Crystal record: H4PbNCl3 (R3)

The starting structure is a calculated one from the Open Quantum Materials Database.

r2SCAN: meta-GGA DFT (our DFT code), gave the structure
G0W0@PBE: many-body GW (ABINIT), at the r2SCAN geometry
PBEsol: plane-wave DFT (our DFT code), relaxed for itself

Computing times, on virtual CPUs of a shared AMD EPYC server
Method | k-points | One run
r2SCAN (our DFT code) | 5×5×5 | 35 s on 1 CPU
PBEsol (our DFT code) | 5×5×5 | 20 s on 1 CPU
mBJ (VASP) | 5×5×5 | not given
MS0 (VASP) | 5×5×5 | not given
DD-RSH-CAM (VASP) | 3×3×3 | not given
HSE06 (our DFT code) | 3×3×3 | 35 s on 1 CPU
G0W0@PBE (ABINIT) | 2×2×2 | not given
evGW0@r2SCAN (VASP) | 3×3×3 | not given
One run is the wall time to compute the 9-atom cell from scratch, at fixed geometry with those k-points, plus any analysis of its bands, orbitals and charges, which differs between methods. One run of DD-RSH-CAM (VASP) leaves out the run for its permittivity.

The G0W0@PBE k-mesh misses a band edge, which was reached by a step of 0.44 eV along the r2SCAN bands. Spin-orbit coupling is left out of the properties listed below, though the crystal holds Pb.

data_H4PbNCl3
_symmetry_space_group_name_H-M 'R3'
_symmetry_Int_Tables_number 146
_cell_length_a 7.53
_cell_length_b 7.53
_cell_length_c 10.761
_cell_angle_alpha 90
_cell_angle_beta 90
_cell_angle_gamma 120
loop_
_atom_site_label
_atom_site_fract_x
_atom_site_fract_y
_atom_site_fract_z
H1 0 0 0.0939
H2 0.5378 0.2026 0.3013
N1 0 0 0.9988
Cl1 0.0812 0.3209 0.2515
Pb1 0 0 0.4339

At 0 K, r2SCAN finds no imaginary vibration at the zone centre, though the machine-learned potential PET-MAD-S 1.6 finds it unstable, with imaginary vibration in a supercell of 72 atoms (down to 26i cm⁻¹).

Property | Method and value
Band gap (eV) | r2SCAN gives 3.10, G0W0@PBE gives 4.33, PBEsol gives 2.60
Formation energy (eV/atom) | r2SCAN gives −0.887, PBEsol gives −0.854
Volume per atom (Å³) | r2SCAN gives 19.57, PBEsol gives 18.95
Mean static permittivity | r2SCAN gives 16.5, PBEsol gives 15.4
Bulk modulus (GPa) | PBEsol gives 28

In r2SCAN the gap is indirect; the valence edge is mainly Cl p and Pb s; the conduction edge is mainly Pb p. The self-consistent evGW0@r2SCAN in the program VASP gives a band gap of 4.80 eV.